BeSnCTe (R3m)

The starting structure is that of GaAs (F-43m), with As replaced by equal parts of C and Te and Ga replaced by equal parts of Be and Sn in one ordered arrangement.

How was it computed?
rev-vdW-DF2: plane-wave DFT (Quantum ESPRESSO), gave the structure

Computing times, on virtual CPUs of a shared server
Method | k-points | One run
rev-vdW-DF2 (Quantum ESPRESSO) | 13×13×13 | 2.9 min on 8 CPUs
r2SCAN+rVV10 (VASP) | 13×13×13 | not given
One run is the wall time to compute the 4-atom cell from scratch, at fixed geometry with those k-points, plus any analysis of its bands, orbitals and charges, which differs between methods.

A machine-learned potential finds that this structure, once disturbed, distorts and gains at least 192 meV per atom. The density of states is a broadened average over interpolated bands, and can be 20% or more from the value at the Fermi level itself. The formation energy's elemental references include diamond-cubic C. The Fermi velocity is from interpolated bands, which at times puts it 10 to 20% too low.

Where are the atoms?
data_BeSnCTe
_symmetry_space_group_name_H-M 'R3m'
_symmetry_Int_Tables_number 160
_cell_length_a 3.194
_cell_length_b 3.194
_cell_length_c 24.619
_cell_angle_alpha 90
_cell_angle_beta 90
_cell_angle_gamma 120
loop_
_atom_site_label
_atom_site_fract_x
_atom_site_fract_y
_atom_site_fract_z
Be1 0 0 0.9795
C1 0 0 0.639
Sn1 0 0 0.5492
Te1 0 0 0.0823

What does the calculation predict?
Method | Formation energy (eV/atom) | Volume per atom (Å³) | Density of states at E_F (states/eV per atom) | Mean Fermi velocity (10⁵ m/s)
rev-vdW-DF2 | 0.632 | 18.12 | 0.57 | 7.1

It has no band gap in rev-vdW-DF2, and the states at the Fermi level are mainly C p, Te p and Sn p.

What is known of its stability?
In rev-vdW-DF2 it is unstable against its elements.